Relaxed structures: ScPb2NbO6

In ScPb2NbO6, every Pb atom was replaced by Ge or Sn. Each began in the structure of ScPb2NbO6, and the atoms and the lattice relaxed within its symmetry.

ScPb2NbO6 (Amm2), relaxed in r2SCAN (VASP):
{"group": "Amm2", "cell": {"a": 8.063, "b": 5.84, "c": 5.946}, "sites": [["Nb", "2a", 0, 0, 0.487], ["O", "4c", 0.2367, 0, 0.5601], ["O", "4d", 0, 0.2477, 0.2909], ["O", "4e", 0.5, 0.2315, 0.798], ["Pb", "4c", 0.2756, 0, 0.9578], ["Sc", "2b", 0.5, 0, 0.5133]]}

ScPb2NbO6 (Amm2), relaxed in LDA (GPAW):
{"group": "Amm2", "cell": {"a": 7.927, "b": 5.728, "c": 5.822}, "sites": [["Nb", "2a", 0, 0, 0.4867], ["O", "4c", 0.2376, 0, 0.5601], ["O", "4d", 0, 0.2494, 0.2892], ["O", "4e", 0.5, 0.2315, 0.7971], ["Pb", "4c", 0.2754, 0, 0.9609], ["Sc", "2b", 0.5, 0, 0.5128]]}

ScGe2NbO6 (Amm2), relaxed in r2SCAN (VASP):
{"group": "Amm2", "cell": {"a": 7.883, "b": 5.876, "c": 5.874}, "sites": [["Ge", "4c", 0.3009, 0, 0.905], ["Nb", "2a", 0, 0, 0.4994], ["O", "4c", 0.2465, 0, 0.5902], ["O", "4d", 0, 0.2421, 0.3066], ["O", "4e", 0.5, 0.2079, 0.8107], ["Sc", "2b", 0.5, 0, 0.4896]]}

ScGe2NbO6 (Amm2), relaxed in PBEsol (VASP):
{"group": "Amm2", "cell": {"a": 7.845, "b": 5.811, "c": 5.858}, "sites": [["Ge", "4c", 0.2976, 0, 0.9077], ["Nb", "2a", 0, 0, 0.4997], ["O", "4c", 0.2458, 0, 0.5879], ["O", "4d", 0, 0.2458, 0.3051], ["O", "4e", 0.5, 0.2102, 0.8099], ["Sc", "2b", 0.5, 0, 0.4932]]}

ScGe2NbO6 (Amm2), relaxed in LDA (GPAW):
{"group": "Amm2", "cell": {"a": 7.739, "b": 5.74, "c": 5.777}, "sites": [["Ge", "4c", 0.2965, 0, 0.9104], ["Nb", "2a", 0, 0, 0.4966], ["O", "4c", 0.2455, 0, 0.5867], ["O", "4d", 0, 0.246, 0.3037], ["O", "4e", 0.5, 0.2101, 0.811], ["Sc", "2b", 0.5, 0, 0.4941]]}

ScSn2NbO6 (Amm2), relaxed in r2SCAN (VASP):
{"group": "Amm2", "cell": {"a": 7.957, "b": 5.9, "c": 5.98}, "sites": [["Nb", "2a", 0, 0, 0.4865], ["O", "4c", 0.2396, 0, 0.5742], ["O", "4d", 0, 0.2463, 0.2986], ["O", "4e", 0.5, 0.2187, 0.8085], ["Sc", "2b", 0.5, 0, 0.5018], ["Sn", "4c", 0.2816, 0, 0.9315]]}

ScSn2NbO6 (Amm2), relaxed in PBEsol (VASP):
{"group": "Amm2", "cell": {"a": 7.936, "b": 5.836, "c": 5.922}, "sites": [["Nb", "2a", 0, 0, 0.4877], ["O", "4c", 0.2396, 0, 0.5716], ["O", "4d", 0, 0.2494, 0.2959], ["O", "4e", 0.5, 0.2205, 0.8067], ["Sc", "2b", 0.5, 0, 0.5042], ["Sn", "4c", 0.2801, 0, 0.9368]]}

ScSn2NbO6 (Amm2), relaxed in LDA (GPAW):
{"group": "Amm2", "cell": {"a": 7.835, "b": 5.773, "c": 5.836}, "sites": [["Nb", "2a", 0, 0, 0.486], ["O", "4c", 0.2398, 0, 0.5723], ["O", "4d", 0, 0.2491, 0.2958], ["O", "4e", 0.5, 0.2196, 0.8071], ["Sc", "2b", 0.5, 0, 0.5032], ["Sn", "4c", 0.2802, 0, 0.9371]]}
